Relaxed structures: MgPd3

Hydrostatic pressure was applied to MgPd3. The atoms and the lattice relaxed at each pressure.

MgPd3 (Pmmn), at 3 GPa, relaxed in r2SCAN (VASP):
{"group": "Pmmn", "origin": 2, "cell": {"a": 4.512, "b": 5.597, "c": 4.749}, "sites": [["Mg", "2a", 0.25, 0.25, 0.1683], ["Pd", "2b", 0.25, 0.75, 0.1731], ["Pd", "4e", 0.25, 0.0016, 0.671]]}

MgPd3 (Pmmn), at 3 GPa, relaxed in PBEsol (VASP):
{"group": "Pmmn", "origin": 2, "cell": {"a": 4.484, "b": 5.556, "c": 4.72}, "sites": [["Mg", "2a", 0.25, 0.25, 0.1682], ["Pd", "2b", 0.25, 0.75, 0.1742], ["Pd", "4e", 0.25, 0.0018, 0.67]]}

MgPd3 (Pmmn), at 6 GPa, relaxed in r2SCAN (VASP):
{"group": "Pmmn", "origin": 2, "cell": {"a": 4.485, "b": 5.56, "c": 4.723}, "sites": [["Mg", "2a", 0.25, 0.25, 0.1683], ["Pd", "2b", 0.25, 0.75, 0.1723], ["Pd", "4e", 0.25, 0.0017, 0.6707]]}

MgPd3 (Pmmn), at 6 GPa, relaxed in PBEsol (VASP):
{"group": "Pmmn", "origin": 2, "cell": {"a": 4.458, "b": 5.522, "c": 4.693}, "sites": [["Mg", "2a", 0.25, 0.25, 0.1684], ["Pd", "2b", 0.25, 0.75, 0.1735], ["Pd", "4e", 0.25, 0.0018, 0.67]]}

MgPd3 (Pmmn), at 12 GPa, relaxed in r2SCAN (VASP):
{"group": "Pmmn", "origin": 2, "cell": {"a": 4.438, "b": 5.498, "c": 4.675}, "sites": [["Mg", "2a", 0.25, 0.25, 0.1686], ["Pd", "2b", 0.25, 0.75, 0.1711], ["Pd", "4e", 0.25, 0.0017, 0.6705]]}

MgPd3 (Pmmn), at 12 GPa, relaxed in PBEsol (VASP):
{"group": "Pmmn", "origin": 2, "cell": {"a": 4.413, "b": 5.463, "c": 4.646}, "sites": [["Mg", "2a", 0.25, 0.25, 0.1687], ["Pd", "2b", 0.25, 0.75, 0.1723], ["Pd", "4e", 0.25, 0.0018, 0.67]]}
